Relaxed structures: Al5P2As2Sb

Hydrostatic pressure was applied to Al5P2As2Sb. The atoms and the lattice relaxed at each pressure.

Al5P2As2Sb (R3m), relaxed in LDA (VASP):
{"group": "R3m", "cell": {"a": 3.998, "c": 49.12}, "sites": [["Al", "3a", 0, 0, 0.2], ["Al", "3a", 0, 0, 0.4047], ["Al", "3a", 0, 0, 0.5997], ["Al", "3a", 0, 0, 0.8004], ["Al", "3a", 0, 0, 0.9956], ["As", "3a", 0, 0, 0.2498], ["As", "3a", 0, 0, 0.8502], ["P", "3a", 0, 0, 0.4527], ["P", "3a", 0, 0, 0.6478], ["Sb", "3a", 0, 0, 0.0492]]}

Al5P2As2Sb (R3m), relaxed in vdW-DF3-opt2 (Quantum ESPRESSO):
{"group": "R3m", "cell": {"a": 4.036, "c": 49.574}, "sites": [["Al", "3a", 0, 0, 0.0042], ["Al", "3a", 0, 0, 0.1998], ["Al", "3a", 0, 0, 0.4002], ["Al", "3a", 0, 0, 0.5955], ["Al", "3a", 0, 0, 0.8], ["As", "3a", 0, 0, 0.1499], ["As", "3a", 0, 0, 0.7501], ["P", "3a", 0, 0, 0.3521], ["P", "3a", 0, 0, 0.5476], ["Sb", "3a", 0, 0, 0.9507]]}

Al5P2As2Sb (R3m), relaxed in r2SCAN+SOC (our DFT code):
{"group": "R3m", "cell": {"a": 4.024, "c": 49.434}, "sites": [["Al", "3a", 0, 0, 0.2], ["Al", "3a", 0, 0, 0.4046], ["Al", "3a", 0, 0, 0.5997], ["Al", "3a", 0, 0, 0.8004], ["Al", "3a", 0, 0, 0.9957], ["As", "3a", 0, 0, 0.2498], ["As", "3a", 0, 0, 0.8502], ["P", "3a", 0, 0, 0.4526], ["P", "3a", 0, 0, 0.6477], ["Sb", "3a", 0, 0, 0.0493]]}

Al5P2As2Sb (R3m), relaxed in PBE0 (our DFT code):
{"group": "R3m", "cell": {"a": 4.021, "c": 49.422}, "sites": [["Al", "3a", 0, 0, 0.0043], ["Al", "3a", 0, 0, 0.1996], ["Al", "3a", 0, 0, 0.4003], ["Al", "3a", 0, 0, 0.5954], ["Al", "3a", 0, 0, 0.7999], ["As", "3a", 0, 0, 0.1498], ["As", "3a", 0, 0, 0.7502], ["P", "3a", 0, 0, 0.3522], ["P", "3a", 0, 0, 0.5475], ["Sb", "3a", 0, 0, 0.9507]]}

Al5P2As2Sb (R3m), at 1.5 GPa, relaxed in r2SCAN (our DFT code):
{"group": "R3m", "cell": {"a": 3.998, "c": 49.132}, "sites": [["Al", "3a", 0, 0, 0.2], ["Al", "3a", 0, 0, 0.4047], ["Al", "3a", 0, 0, 0.5996], ["Al", "3a", 0, 0, 0.8004], ["Al", "3a", 0, 0, 0.9956], ["As", "3a", 0, 0, 0.2498], ["As", "3a", 0, 0, 0.8502], ["P", "3a", 0, 0, 0.4526], ["P", "3a", 0, 0, 0.6477], ["Sb", "3a", 0, 0, 0.0492]]}

Al5P2As2Sb (R3m), at 1.5 GPa, relaxed in PBEsol (our DFT code):
{"group": "R3m", "cell": {"a": 3.991, "c": 49.035}, "sites": [["Al", "3a", 0, 0, 0.2], ["Al", "3a", 0, 0, 0.4047], ["Al", "3a", 0, 0, 0.5997], ["Al", "3a", 0, 0, 0.8003], ["Al", "3a", 0, 0, 0.9956], ["As", "3a", 0, 0, 0.2498], ["As", "3a", 0, 0, 0.8502], ["P", "3a", 0, 0, 0.4527], ["P", "3a", 0, 0, 0.6478], ["Sb", "3a", 0, 0, 0.0491]]}

Al5P2As2Sb (R3m), at 1.5 GPa, relaxed in LDA (VASP):
{"group": "R3m", "cell": {"a": 3.972, "c": 48.808}, "sites": [["Al", "3a", 0, 0, 0.0045], ["Al", "3a", 0, 0, 0.1996], ["Al", "3a", 0, 0, 0.4003], ["Al", "3a", 0, 0, 0.5952], ["Al", "3a", 0, 0, 0.8], ["As", "3a", 0, 0, 0.1498], ["As", "3a", 0, 0, 0.7502], ["P", "3a", 0, 0, 0.3522], ["P", "3a", 0, 0, 0.5473], ["Sb", "3a", 0, 0, 0.9509]]}

Al5P2As2Sb (R3m), at 1.5 GPa, relaxed in r2SCAN+SOC (our DFT code):
{"group": "R3m", "cell": {"a": 3.998, "c": 49.131}, "sites": [["Al", "3a", 0, 0, 0.2], ["Al", "3a", 0, 0, 0.4047], ["Al", "3a", 0, 0, 0.5996], ["Al", "3a", 0, 0, 0.8004], ["Al", "3a", 0, 0, 0.9956], ["As", "3a", 0, 0, 0.2498], ["As", "3a", 0, 0, 0.8502], ["P", "3a", 0, 0, 0.4526], ["P", "3a", 0, 0, 0.6477], ["Sb", "3a", 0, 0, 0.0492]]}

Al5P2As2Sb (R3m), at 1.5 GPa, relaxed in PBE0 (our DFT code):
{"group": "R3m", "cell": {"a": 3.995, "c": 49.118}, "sites": [["Al", "3a", 0, 0, 0.0043], ["Al", "3a", 0, 0, 0.1996], ["Al", "3a", 0, 0, 0.4003], ["Al", "3a", 0, 0, 0.5954], ["Al", "3a", 0, 0, 0.8], ["As", "3a", 0, 0, 0.1498], ["As", "3a", 0, 0, 0.7502], ["P", "3a", 0, 0, 0.3522], ["P", "3a", 0, 0, 0.5474], ["Sb", "3a", 0, 0, 0.9508]]}

Al5P2As2Sb (R3m), at 1.5 GPa, relaxed in HSE06 (our DFT code):
{"group": "R3m", "cell": {"a": 3.997, "c": 49.13}, "sites": [["Al", "3a", 0, 0, 0.0043], ["Al", "3a", 0, 0, 0.1997], ["Al", "3a", 0, 0, 0.4003], ["Al", "3a", 0, 0, 0.5954], ["Al", "3a", 0, 0, 0.8], ["As", "3a", 0, 0, 0.1498], ["As", "3a", 0, 0, 0.7502], ["P", "3a", 0, 0, 0.3522], ["P", "3a", 0, 0, 0.5474], ["Sb", "3a", 0, 0, 0.9508]]}

Al5P2As2Sb (R3m), at 3 GPa, relaxed in r2SCAN (our DFT code):
{"group": "R3m", "cell": {"a": 3.974, "c": 48.85}, "sites": [["Al", "3a", 0, 0, 0.2], ["Al", "3a", 0, 0, 0.4047], ["Al", "3a", 0, 0, 0.5996], ["Al", "3a", 0, 0, 0.8004], ["Al", "3a", 0, 0, 0.9956], ["As", "3a", 0, 0, 0.2498], ["As", "3a", 0, 0, 0.8502], ["P", "3a", 0, 0, 0.4527], ["P", "3a", 0, 0, 0.6478], ["Sb", "3a", 0, 0, 0.0491]]}

Al5P2As2Sb (R3m), at 3 GPa, relaxed in PBEsol (our DFT code):
{"group": "R3m", "cell": {"a": 3.966, "c": 48.741}, "sites": [["Al", "3a", 0, 0, 0.2], ["Al", "3a", 0, 0, 0.4048], ["Al", "3a", 0, 0, 0.5997], ["Al", "3a", 0, 0, 0.8003], ["Al", "3a", 0, 0, 0.9955], ["As", "3a", 0, 0, 0.2498], ["As", "3a", 0, 0, 0.8502], ["P", "3a", 0, 0, 0.4528], ["P", "3a", 0, 0, 0.6479], ["Sb", "3a", 0, 0, 0.049]]}

Al5P2As2Sb (R3m), at 3 GPa, relaxed in LDA (VASP):
{"group": "R3m", "cell": {"a": 3.948, "c": 48.527}, "sites": [["Al", "3a", 0, 0, 0.2], ["Al", "3a", 0, 0, 0.4048], ["Al", "3a", 0, 0, 0.5997], ["Al", "3a", 0, 0, 0.8004], ["Al", "3a", 0, 0, 0.9955], ["As", "3a", 0, 0, 0.2498], ["As", "3a", 0, 0, 0.8502], ["P", "3a", 0, 0, 0.4528], ["P", "3a", 0, 0, 0.6478], ["Sb", "3a", 0, 0, 0.049]]}

Al5P2As2Sb (R3m), at 3 GPa, relaxed in r2SCAN+SOC (our DFT code):
{"group": "R3m", "cell": {"a": 3.974, "c": 48.849}, "sites": [["Al", "3a", 0, 0, 0.0044], ["Al", "3a", 0, 0, 0.1996], ["Al", "3a", 0, 0, 0.4004], ["Al", "3a", 0, 0, 0.5953], ["Al", "3a", 0, 0, 0.8], ["As", "3a", 0, 0, 0.1498], ["As", "3a", 0, 0, 0.7502], ["P", "3a", 0, 0, 0.3522], ["P", "3a", 0, 0, 0.5473], ["Sb", "3a", 0, 0, 0.9509]]}

Al5P2As2Sb (R3m), at 3 GPa, relaxed in PBE0 (our DFT code):
{"group": "R3m", "cell": {"a": 3.971, "c": 48.838}, "sites": [["Al", "3a", 0, 0, 0.0044], ["Al", "3a", 0, 0, 0.1996], ["Al", "3a", 0, 0, 0.4003], ["Al", "3a", 0, 0, 0.5953], ["Al", "3a", 0, 0, 0.7999], ["As", "3a", 0, 0, 0.1498], ["As", "3a", 0, 0, 0.7502], ["P", "3a", 0, 0, 0.3522], ["P", "3a", 0, 0, 0.5474], ["Sb", "3a", 0, 0, 0.9509]]}

Al5P2As2Sb (R3m), at 3 GPa, relaxed in HSE06 (our DFT code):
{"group": "R3m", "cell": {"a": 3.973, "c": 48.848}, "sites": [["Al", "3a", 0, 0, 0.2], ["Al", "3a", 0, 0, 0.4047], ["Al", "3a", 0, 0, 0.5997], ["Al", "3a", 0, 0, 0.8003], ["Al", "3a", 0, 0, 0.9956], ["As", "3a", 0, 0, 0.2498], ["As", "3a", 0, 0, 0.8502], ["P", "3a", 0, 0, 0.4526], ["P", "3a", 0, 0, 0.6478], ["Sb", "3a", 0, 0, 0.0491]]}

Al5P2As2Sb (R3m), at 6 GPa, relaxed in r2SCAN (our DFT code):
{"group": "R3m", "cell": {"a": 3.931, "c": 48.351}, "sites": [["Al", "3a", 0, 0, 0.2001], ["Al", "3a", 0, 0, 0.4048], ["Al", "3a", 0, 0, 0.5996], ["Al", "3a", 0, 0, 0.8005], ["Al", "3a", 0, 0, 0.9955], ["As", "3a", 0, 0, 0.2498], ["As", "3a", 0, 0, 0.8502], ["P", "3a", 0, 0, 0.4528], ["P", "3a", 0, 0, 0.6478], ["Sb", "3a", 0, 0, 0.049]]}

Al5P2As2Sb (R3m), at 6 GPa, relaxed in PBEsol (our DFT code):
{"group": "R3m", "cell": {"a": 3.922, "c": 48.211}, "sites": [["Al", "3a", 0, 0, 0.0046], ["Al", "3a", 0, 0, 0.1997], ["Al", "3a", 0, 0, 0.4003], ["Al", "3a", 0, 0, 0.5951], ["Al", "3a", 0, 0, 0.8], ["As", "3a", 0, 0, 0.1498], ["As", "3a", 0, 0, 0.7502], ["P", "3a", 0, 0, 0.3521], ["P", "3a", 0, 0, 0.5471], ["Sb", "3a", 0, 0, 0.9512]]}

Al5P2As2Sb (R3m), at 6 GPa, relaxed in LDA (VASP):
{"group": "R3m", "cell": {"a": 3.903, "c": 48.051}, "sites": [["Al", "3a", 0, 0, 0.0048], ["Al", "3a", 0, 0, 0.1996], ["Al", "3a", 0, 0, 0.4003], ["Al", "3a", 0, 0, 0.5949], ["Al", "3a", 0, 0, 0.7999], ["As", "3a", 0, 0, 0.1498], ["As", "3a", 0, 0, 0.7502], ["P", "3a", 0, 0, 0.3522], ["P", "3a", 0, 0, 0.547], ["Sb", "3a", 0, 0, 0.9513]]}

Al5P2As2Sb (R3m), at 6 GPa, relaxed in vdW-DF3-opt2 (Quantum ESPRESSO):
{"group": "R3m", "cell": {"a": 3.937, "c": 48.405}, "sites": [["Al", "3a", 0, 0, 0.2], ["Al", "3a", 0, 0, 0.4048], ["Al", "3a", 0, 0, 0.5998], ["Al", "3a", 0, 0, 0.8002], ["Al", "3a", 0, 0, 0.9956], ["As", "3a", 0, 0, 0.2499], ["As", "3a", 0, 0, 0.8501], ["P", "3a", 0, 0, 0.4527], ["P", "3a", 0, 0, 0.648], ["Sb", "3a", 0, 0, 0.0489]]}

Al5P2As2Sb (R3m), at 6 GPa, relaxed in r2SCAN+SOC (our DFT code):
{"group": "R3m", "cell": {"a": 3.931, "c": 48.341}, "sites": [["Al", "3a", 0, 0, 0.0045], ["Al", "3a", 0, 0, 0.1996], ["Al", "3a", 0, 0, 0.4004], ["Al", "3a", 0, 0, 0.5952], ["Al", "3a", 0, 0, 0.8], ["As", "3a", 0, 0, 0.1498], ["As", "3a", 0, 0, 0.7502], ["P", "3a", 0, 0, 0.3522], ["P", "3a", 0, 0, 0.5472], ["Sb", "3a", 0, 0, 0.951]]}

Al5P2As2Sb (R3m), at 6 GPa, relaxed in PBE0 (our DFT code):
{"group": "R3m", "cell": {"a": 3.929, "c": 48.338}, "sites": [["Al", "3a", 0, 0, 0.0045], ["Al", "3a", 0, 0, 0.1997], ["Al", "3a", 0, 0, 0.4003], ["Al", "3a", 0, 0, 0.5952], ["Al", "3a", 0, 0, 0.7999], ["As", "3a", 0, 0, 0.1498], ["As", "3a", 0, 0, 0.7502], ["P", "3a", 0, 0, 0.3521], ["P", "3a", 0, 0, 0.5472], ["Sb", "3a", 0, 0, 0.951]]}

Al5P2As2Sb (R3m), at 6 GPa, relaxed in HSE06 (our DFT code):
{"group": "R3m", "cell": {"a": 3.93, "c": 48.342}, "sites": [["Al", "3a", 0, 0, 0.0045], ["Al", "3a", 0, 0, 0.1997], ["Al", "3a", 0, 0, 0.4003], ["Al", "3a", 0, 0, 0.5952], ["Al", "3a", 0, 0, 0.8], ["As", "3a", 0, 0, 0.1498], ["As", "3a", 0, 0, 0.7502], ["P", "3a", 0, 0, 0.3521], ["P", "3a", 0, 0, 0.5472], ["Sb", "3a", 0, 0, 0.951]]}
